Ni2CuSn (P63/mmc)

This crystal was modelled from Ni2InSn (P63/mmc) by replacing In by Cu.

The geometry is from r2SCAN (our DFT code, 500 eV cutoff) under symmetry constraints. Values from the hybrid HSE06 (our DFT code), PBEsol (our DFT code) and the machine-learned potential PET-OMat-S follow a separate relaxation.

Computing times, on virtual CPUs of a shared AMD EPYC server
Method | k-points | One run
r2SCAN (our DFT code) | 10×10×5 | 41 s on 1 CPU
PBEsol (our DFT code) | 10×10×5 | 22 s on 1 CPU
LAK (VASP) | 10×10×5 | not given
HSEsol (our DFT code) | 8×8×4 | 36 s on 6 CPUs
HSE06 (our DFT code) | 8×8×4 | 39 s on 6 CPUs
PET-OMat-S | n/a | under 1 s on 1 CPU
One run is the wall time to compute the 8-atom cell from scratch, at fixed geometry with those k-points, plus any analysis of its bands, orbitals and charges, which differs between methods.

A machine-learned potential finds that this structure, once disturbed, distorts and gains at least 55 meV per atom. The properties listed below are for a state with no moment on Ni. HSE06 tends to make a metal's bands too wide and its moments too large, so a GGA is often nearer to measurement. The density of states is a broadened average over interpolated bands, and can be 20% or more from the value at the Fermi level itself.

data_Ni2CuSn
_symmetry_space_group_name_H-M 'P63/mmc'
_symmetry_Int_Tables_number 194
_cell_length_a 4.175
_cell_length_b 4.175
_cell_length_c 7.325
_cell_angle_alpha 90
_cell_angle_beta 90
_cell_angle_gamma 120
loop_
_atom_site_label
_atom_site_fract_x
_atom_site_fract_y
_atom_site_fract_z
Ni1 0.6667 0.3333 0.088
Cu1 0.3333 0.6667 0.25
Sn1 0 0 0

Property | r2SCAN | HSE06 | PBEsol | PET-OMat-S
Formation energy (eV/atom) | 0.043 | −0.019 | −0.032 | −0.012
Volume per atom (Å³) | 13.82 | 13.96 | 13.65 | 14.23
Bulk modulus (GPa) | n/a | n/a | 152 | 132
Density of states at E_F (states/eV per atom) | 0.61 | 0.40 | 0.63 | n/a
Shear modulus (GPa) | n/a | n/a | 35 | 26
Debye temperature from elasticity (K) | n/a | n/a | 278 | 241
Highest phonon at Γ (cm⁻¹) | n/a | 249 | 261 | 245

It has no band gap in r2SCAN. It has none in HSEsol or HSE06 either.

At 0 K, PBEsol finds no imaginary vibration at the zone centre, though PET-OMat-S finds it unstable, with imaginary vibration in a supercell of 32 atoms (down to 44i cm⁻¹). In r2SCAN it is unstable against its elements.